Relaxed structures: ZnGa2O4

In ZnGa2O4, every Zn atom was replaced by Ca or Cd. Each began in the structure of ZnGa2O4, and the atoms and the lattice relaxed within its symmetry.

ZnGa2O4 (Fd-3m), relaxed in r2SCAN (our DFT code):
{"group": "Fd-3m", "origin": 2, "cell": {"a": 8.328}, "sites": [["Ga", "16d", 0, 0, 0.5], ["O", "32e", 0.0116, 0.0116, 0.7384], ["Zn", "8a", 0.125, 0.125, 0.125]]}

ZnGa2O4 (Fd-3m), relaxed in r2SCAN+rVV10 (our DFT code):
{"group": "Fd-3m", "origin": 2, "cell": {"a": 8.307}, "sites": [["Ga", "16d", 0, 0, 0.5], ["O", "32e", 0.0115, 0.0115, 0.7385], ["Zn", "8a", 0.125, 0.125, 0.125]]}

ZnGa2O4 (Fd-3m), relaxed in vdW-DF-C09 (SIESTA):
{"group": "Fd-3m", "origin": 2, "cell": {"a": 8.378}, "sites": [["Ga", "16d", 0, 0, 0.5], ["O", "32e", 0.0112, 0.0112, 0.7388], ["Zn", "8a", 0.125, 0.125, 0.125]]}

CaGa2O4 (Fd-3m), relaxed in LDA (VASP):
{"group": "Fd-3m", "origin": 2, "cell": {"a": 8.618}, "sites": [["Ca", "8a", 0.125, 0.125, 0.125], ["Ga", "16d", 0, 0, 0.5], ["O", "32e", 0.0183, 0.0183, 0.7317]]}

CaGa2O4 (Fd-3m), relaxed in BEEF-vdW (VASP):
{"group": "Fd-3m", "origin": 2, "cell": {"a": 8.831}, "sites": [["Ca", "8a", 0.125, 0.125, 0.125], ["Ga", "16d", 0, 0, 0.5], ["O", "32e", 0.0181, 0.0181, 0.7319]]}

CaGa2O4 (Fd-3m), relaxed in r2SCAN+rVV10 (our DFT code):
{"group": "Fd-3m", "origin": 2, "cell": {"a": 8.667}, "sites": [["Ca", "8a", 0.125, 0.125, 0.125], ["Ga", "16d", 0, 0, 0.5], ["O", "32e", 0.0185, 0.0185, 0.7315]]}

CaGa2O4 (Fd-3m), relaxed in vdW-DF-C09 (SIESTA):
{"group": "Fd-3m", "origin": 2, "cell": {"a": 8.727}, "sites": [["Ca", "8a", 0.125, 0.125, 0.125], ["Ga", "16d", 0, 0, 0.5], ["O", "32e", 0.0178, 0.0178, 0.7322]]}

CdGa2O4 (Fd-3m), relaxed in r2SCAN (our DFT code):
{"group": "Fd-3m", "origin": 2, "cell": {"a": 8.614}, "sites": [["Cd", "8a", 0.125, 0.125, 0.125], ["Ga", "16d", 0, 0, 0.5], ["O", "32e", 0.0181, 0.0181, 0.7319]]}

CdGa2O4 (Fd-3m), relaxed in PBEsol (our DFT code):
{"group": "Fd-3m", "origin": 2, "cell": {"a": 8.618}, "sites": [["Cd", "8a", 0.125, 0.125, 0.125], ["Ga", "16d", 0, 0, 0.5], ["O", "32e", 0.0177, 0.0177, 0.7323]]}

CdGa2O4 (Fd-3m), relaxed in LDA (VASP):
{"group": "Fd-3m", "origin": 2, "cell": {"a": 8.551}, "sites": [["Cd", "8a", 0.125, 0.125, 0.125], ["Ga", "16d", 0, 0, 0.5], ["O", "32e", 0.0179, 0.0179, 0.7321]]}

CdGa2O4 (Fd-3m), relaxed in BEEF-vdW (VASP):
{"group": "Fd-3m", "origin": 2, "cell": {"a": 8.777}, "sites": [["Cd", "8a", 0.125, 0.125, 0.125], ["Ga", "16d", 0, 0, 0.5], ["O", "32e", 0.0183, 0.0183, 0.7317]]}

CdGa2O4 (Fd-3m), relaxed in r2SCAN+rVV10 (our DFT code):
{"group": "Fd-3m", "origin": 2, "cell": {"a": 8.59}, "sites": [["Cd", "8a", 0.125, 0.125, 0.125], ["Ga", "16d", 0, 0, 0.5], ["O", "32e", 0.018, 0.018, 0.732]]}

CdGa2O4 (Fd-3m), relaxed in vdW-DF-C09 (SIESTA):
{"group": "Fd-3m", "origin": 2, "cell": {"a": 8.665}, "sites": [["Cd", "8a", 0.125, 0.125, 0.125], ["Ga", "16d", 0, 0, 0.5], ["O", "32e", 0.0177, 0.0177, 0.7323]]}

CdGa2O4 (Fd-3m), held on the lattice of ZnGa2O4, relaxed in r2SCAN (our DFT code):
{"group": "Fd-3m", "origin": 2, "cell": {"a": 8.328}, "sites": [["Cd", "8a", 0.125, 0.125, 0.125], ["Ga", "16d", 0, 0, 0.5], ["O", "32e", 0.0173, 0.0173, 0.7327]]}

CdGa2O4 (Fd-3m), held on the lattice of ZnGa2O4, relaxed in PBEsol (our DFT code):
{"group": "Fd-3m", "origin": 2, "cell": {"a": 8.339}, "sites": [["Cd", "8a", 0.125, 0.125, 0.125], ["Ga", "16d", 0, 0, 0.5], ["O", "32e", 0.017, 0.017, 0.733]]}

CdGa2O4 (Fd-3m), held on the lattice of ZnGa2O4, relaxed in LDA (VASP):
{"group": "Fd-3m", "origin": 2, "cell": {"a": 8.267}, "sites": [["Cd", "8a", 0.125, 0.125, 0.125], ["Ga", "16d", 0, 0, 0.5], ["O", "32e", 0.0172, 0.0172, 0.7328]]}

CdGa2O4 (Fd-3m), held on the lattice of ZnGa2O4, relaxed in BEEF-vdW (VASP):
{"group": "Fd-3m", "origin": 2, "cell": {"a": 8.481}, "sites": [["Cd", "8a", 0.125, 0.125, 0.125], ["Ga", "16d", 0, 0, 0.5], ["O", "32e", 0.0176, 0.0176, 0.7324]]}

CdGa2O4 (Fd-3m), held on the lattice of ZnGa2O4, relaxed in r2SCAN+rVV10 (our DFT code):
{"group": "Fd-3m", "origin": 2, "cell": {"a": 8.307}, "sites": [["Cd", "8a", 0.125, 0.125, 0.125], ["Ga", "16d", 0, 0, 0.5], ["O", "32e", 0.0173, 0.0173, 0.7327]]}

CdGa2O4 (Fd-3m), held on the lattice of ZnGa2O4, relaxed in vdW-DF-C09 (SIESTA):
{"group": "Fd-3m", "origin": 2, "cell": {"a": 8.378}, "sites": [["Cd", "8a", 0.125, 0.125, 0.125], ["Ga", "16d", 0, 0, 0.5], ["O", "32e", 0.017, 0.017, 0.733]]}
